Tetragonal CoIr2Si6 from first principles

CoIr2Si6 was modelled from CoNi2Si6 (I4/mmm; itself made from NiSi2 by substitution) by replacing Ni by Ir.

How was it computed?
Structure relaxed by PBE in the program Quantum ESPRESSO. Relaxed separately: the machine-learned potential PET-OMat-S.

Computing times, on virtual CPUs of a shared server
Method | k-points | One run
PBE (Quantum ESPRESSO) | 9×9×9 | 86 s on 8 CPUs
SCAN (VASP) | 9×9×9 | not given
PET-OMat-S | n/a | under 1 s on 1 CPU
One run is the wall time to compute the 9-atom cell from scratch, at fixed geometry with those k-points, plus any analysis of its bands, orbitals and charges, which differs between methods.

The density of states is a broadened average over interpolated bands, and can be 20% or more from the value at the Fermi level itself. The properties listed below are for a state with no moment on Co.

What does the calculation predict?
Property | PBE | PET-OMat-S
Formation energy (eV/atom) | −0.465 | −0.466
Volume per atom (Å³) | 14.66 | 14.70
Bulk modulus (GPa) | n/a | 163
Density of states at E_F (states/eV per atom) | 0.36 | n/a
Shear modulus (GPa) | n/a | 37
Highest phonon at Γ (cm⁻¹) | n/a | 362

It has no band gap in PBE.

What is known of its stability?
At 0 K, local-orbital PBE in the program CP2K finds no imaginary vibration at the zone centre.

Where are the atoms?
The crystal is tetragonal (I4/mmm). Its primitive cell in JSON:
{"lattice_angstrom": [[0.0, -3.8925, 0.0], [-3.8925, 0.0, 0.0], [1.9462, -1.9462, -8.7102]], "species": ["Si", "Si", "Si", "Si", "Si", "Si", "Co", "Ir", "Ir"], "fractional": [[0.9253, 0.5747, 0.1494], [0.75, 0.75, 0.5], [0.25, 0.25, 0.5], [0.0747, 0.4253, 0.8506], [0.5747, 0.9253, 0.8506], [0.4253, 0.0747, 0.1494], [0.0, 0.0, 0.0], [0.3378, 0.6622, 0.3245], [0.6622, 0.3378, 0.6755]]}